Relaxed structures: Ge

In pure Ge, one Ge atom in 32 (site 1 of 2) was replaced by Li or S. All runs used one cell of 32 atoms, in which the atoms and the lattice relaxed.

Li substituting for Ge (site 1 of 2) in Ge (P63/mmc), 1 in 32, relaxed in r2SCAN (our DFT code) (doubtful: the k-mesh, or the interpolation on it, may be too coarse):
{"group": "P3m1", "cell": {"a": 7.977, "c": 13.254}, "sites": [["Ge", "1a", 0, 0, 0.4068], ["Ge", "1a", 0, 0, 0.5927], ["Ge", "1a", 0, 0, 0.9038], ["Ge", "1b", "1/3", "2/3", 0.657], ["Ge", "1b", "1/3", "2/3", 0.845], ["Ge", "1c", "2/3", "1/3", 0.1541], ["Ge", "1c", "2/3", "1/3", 0.3425], ["Ge", "3d", 0.005, 0.5025, 0.0962], ["Ge", "3d", 0.1616, 0.3233, 0.1583], ["Ge", "3d", 0.1681, 0.3362, 0.3435], ["Ge", "3d", 0.3315, 0.1658, 0.8429], ["Ge", "3d", 0.3345, 0.1673, 0.6559], ["Ge", "3d", 0.5002, 0.0004, 0.5923], ["Ge", "3d", 0.5003, 0.0006, 0.4071], ["Ge", "3d", 0.5006, 0.0011, 0.9087], ["Li", "1a", 0, 0, 0.0828]]}

Li substituting for Ge (site 1 of 2) in Ge (P63/mmc), 1 in 32, relaxed in PBEsol (GPAW) (doubtful: the k-mesh, or the interpolation on it, may be too coarse):
{"group": "P3m1", "cell": {"a": 7.983, "c": 13.271}, "sites": [["Ge", "1a", 0, 0, 0.4072], ["Ge", "1a", 0, 0, 0.5932], ["Ge", "1a", 0, 0, 0.9032], ["Ge", "1b", "1/3", "2/3", 0.6569], ["Ge", "1b", "1/3", "2/3", 0.8449], ["Ge", "1c", "2/3", "1/3", 0.1532], ["Ge", "1c", "2/3", "1/3", 0.3416], ["Ge", "3d", 0.0063, 0.5032, 0.0968], ["Ge", "3d", 0.1598, 0.3197, 0.1583], ["Ge", "3d", 0.1681, 0.3361, 0.3435], ["Ge", "3d", 0.3322, 0.1661, 0.843], ["Ge", "3d", 0.3348, 0.1674, 0.6561], ["Ge", "3d", 0.5002, 0.0004, 0.5921], ["Ge", "3d", 0.5005, 0.0009, 0.9093], ["Ge", "3d", 0.5005, 0.001, 0.407], ["Li", "1a", 0, 0, 0.0812]]}

Li substituting for Ge (site 1 of 2) in Ge (P63/mmc), 1 in 32, relaxed in LDA (our DFT code) (doubtful: the k-mesh, or the interpolation on it, may be too coarse):
{"group": "P3m1", "cell": {"a": 7.89, "c": 13.112}, "sites": [["Ge", "1a", 0, 0, 0.407], ["Ge", "1a", 0, 0, 0.593], ["Ge", "1a", 0, 0, 0.9053], ["Ge", "1b", "1/3", "2/3", 0.657], ["Ge", "1b", "1/3", "2/3", 0.8451], ["Ge", "1c", "2/3", "1/3", 0.1532], ["Ge", "1c", "2/3", "1/3", 0.3417], ["Ge", "3d", 0.0064, 0.5032, 0.0967], ["Ge", "3d", 0.1593, 0.3187, 0.1577], ["Ge", "3d", 0.168, 0.336, 0.3431], ["Ge", "3d", 0.3314, 0.1657, 0.8433], ["Ge", "3d", 0.3347, 0.1673, 0.6562], ["Ge", "3d", 0.5002, 0.0004, 0.5922], ["Ge", "3d", 0.5004, 0.0008, 0.4068], ["Ge", "3d", 0.5006, 0.0012, 0.9092], ["Li", "1a", 0, 0, 0.0823]]}

Li substituting for Ge (site 1 of 2) in Ge (P63/mmc), 1 in 32, relaxed in r2SCAN+rVV10 (our DFT code) (doubtful: the k-mesh, or the interpolation on it, may be too coarse):
{"group": "P3m1", "cell": {"a": 7.947, "c": 13.208}, "sites": [["Ge", "1a", 0, 0, 0.4069], ["Ge", "1a", 0, 0, 0.5928], ["Ge", "1a", 0, 0, 0.904], ["Ge", "1b", "1/3", "2/3", 0.6569], ["Ge", "1b", "1/3", "2/3", 0.8448], ["Ge", "1c", "2/3", "1/3", 0.1538], ["Ge", "1c", "2/3", "1/3", 0.3422], ["Ge", "3d", 0.0053, 0.5026, 0.0963], ["Ge", "3d", 0.1611, 0.3222, 0.1583], ["Ge", "3d", 0.168, 0.3361, 0.3435], ["Ge", "3d", 0.3316, 0.1658, 0.843], ["Ge", "3d", 0.3345, 0.1673, 0.656], ["Ge", "3d", 0.5002, 0.0004, 0.5923], ["Ge", "3d", 0.5004, 0.0007, 0.4071], ["Ge", "3d", 0.5005, 0.0011, 0.9088], ["Li", "1a", 0, 0, 0.0827]]}

Li substituting for Ge (site 1 of 2) in Ge (P63/mmc), 1 in 32, relaxed in HSE06 (our DFT code):
{"group": "P3m1", "cell": {"a": 8.01, "c": 13.293}, "sites": [["Ge", "1a", 0, 0, 0.4052], ["Ge", "1a", 0, 0, 0.5918], ["Ge", "1a", 0, 0, 0.9096], ["Ge", "1b", "1/3", "2/3", 0.6561], ["Ge", "1b", "1/3", "2/3", 0.8445], ["Ge", "1c", "2/3", "1/3", 0.1564], ["Ge", "1c", "2/3", "1/3", 0.3444], ["Ge", "3d", 0.1693, 0.3386, 0.3454], ["Ge", "3d", 0.1719, 0.3438, 0.1613], ["Ge", "3d", 0.327, 0.1635, 0.8421], ["Ge", "3d", 0.3335, 0.1667, 0.655], ["Ge", "3d", 0.5004, 0.0008, 0.594], ["Ge", "3d", 0.5007, 0.0015, 0.0905], ["Ge", "3d", 0.5009, 0.0017, 0.4091], ["Ge", "3d", 0.5013, 0.0027, 0.9037], ["Li", "1a", 0, 0, 0.089]]}

S substituting for Ge (site 1 of 2) in Ge (P63/mmc), 1 in 32, relaxed in r2SCAN (our DFT code):
{"group": "P3m1", "cell": {"a": 8.075, "c": 13.055}, "sites": [["Ge", "1a", 0, 0, 0.4035], ["Ge", "1a", 0, 0, 0.5922], ["Ge", "1a", 0, 0, 0.9068], ["Ge", "1b", "1/3", "2/3", 0.6543], ["Ge", "1b", "1/3", "2/3", 0.8437], ["Ge", "1c", "2/3", "1/3", 0.1566], ["Ge", "1c", "2/3", "1/3", 0.3461], ["Ge", "3d", 0.0012, 0.5006, 0.9053], ["Ge", "3d", 0.1679, 0.3358, 0.3448], ["Ge", "3d", 0.1757, 0.3514, 0.1563], ["Ge", "3d", 0.3313, 0.1656, 0.6557], ["Ge", "3d", 0.3345, 0.1672, 0.846], ["Ge", "3d", 0.5004, 0.0007, 0.4069], ["Ge", "3d", 0.5004, 0.0009, 0.5951], ["Ge", "3d", 0.5014, 0.0028, 0.0919], ["S", "1a", 0, 0, 0.0906]]}

S substituting for Ge (site 1 of 2) in Ge (P63/mmc), 1 in 32, relaxed in PBEsol (GPAW):
{"group": "P3m1", "cell": {"a": 8.088, "c": 13.056}, "sites": [["Ge", "1a", 0, 0, 0.4035], ["Ge", "1a", 0, 0, 0.5921], ["Ge", "1a", 0, 0, 0.9079], ["Ge", "1b", "1/3", "2/3", 0.6536], ["Ge", "1b", "1/3", "2/3", 0.8433], ["Ge", "1c", "2/3", "1/3", 0.1562], ["Ge", "1c", "2/3", "1/3", 0.3459], ["Ge", "3d", 0.0014, 0.5007, 0.9049], ["Ge", "3d", 0.1678, 0.3357, 0.3449], ["Ge", "3d", 0.1743, 0.3486, 0.1559], ["Ge", "3d", 0.3307, 0.1654, 0.6558], ["Ge", "3d", 0.3342, 0.1671, 0.8463], ["Ge", "3d", 0.5004, 0.0009, 0.4067], ["Ge", "3d", 0.5006, 0.0012, 0.5953], ["Ge", "3d", 0.5014, 0.0028, 0.0917], ["S", "1a", 0, 0, 0.0929]]}

S substituting for Ge (site 1 of 2) in Ge (P63/mmc), 1 in 32, relaxed in LDA (our DFT code):
{"group": "P3m1", "cell": {"a": 7.996, "c": 12.905}, "sites": [["Ge", "1a", 0, 0, 0.4034], ["Ge", "1a", 0, 0, 0.5921], ["Ge", "1a", 0, 0, 0.9077], ["Ge", "1b", "1/3", "2/3", 0.6537], ["Ge", "1b", "1/3", "2/3", 0.8435], ["Ge", "1c", "2/3", "1/3", 0.1561], ["Ge", "1c", "2/3", "1/3", 0.3459], ["Ge", "3d", 0.0013, 0.5006, 0.9049], ["Ge", "3d", 0.1678, 0.3357, 0.3449], ["Ge", "3d", 0.1748, 0.3496, 0.156], ["Ge", "3d", 0.3308, 0.1654, 0.6557], ["Ge", "3d", 0.3342, 0.1671, 0.8463], ["Ge", "3d", 0.5004, 0.0008, 0.4066], ["Ge", "3d", 0.5005, 0.0011, 0.5952], ["Ge", "3d", 0.5014, 0.0029, 0.0918], ["S", "1a", 0, 0, 0.0934]]}

S substituting for Ge (site 1 of 2) in Ge (P63/mmc), 1 in 32, relaxed in r2SCAN+rVV10 (our DFT code):
{"group": "P3m1", "cell": {"a": 8.045, "c": 13.003}, "sites": [["Ge", "1a", 0, 0, 0.4033], ["Ge", "1a", 0, 0, 0.592], ["Ge", "1a", 0, 0, 0.9073], ["Ge", "1b", "1/3", "2/3", 0.6542], ["Ge", "1b", "1/3", "2/3", 0.8437], ["Ge", "1c", "2/3", "1/3", 0.1565], ["Ge", "1c", "2/3", "1/3", 0.3461], ["Ge", "3d", 0.0011, 0.5006, 0.9051], ["Ge", "3d", 0.1679, 0.3357, 0.3448], ["Ge", "3d", 0.1756, 0.3512, 0.1562], ["Ge", "3d", 0.3311, 0.1655, 0.6558], ["Ge", "3d", 0.3343, 0.1671, 0.8461], ["Ge", "3d", 0.5003, 0.0007, 0.4068], ["Ge", "3d", 0.5005, 0.0009, 0.5951], ["Ge", "3d", 0.5015, 0.003, 0.0918], ["S", "1a", 0, 0, 0.0918]]}
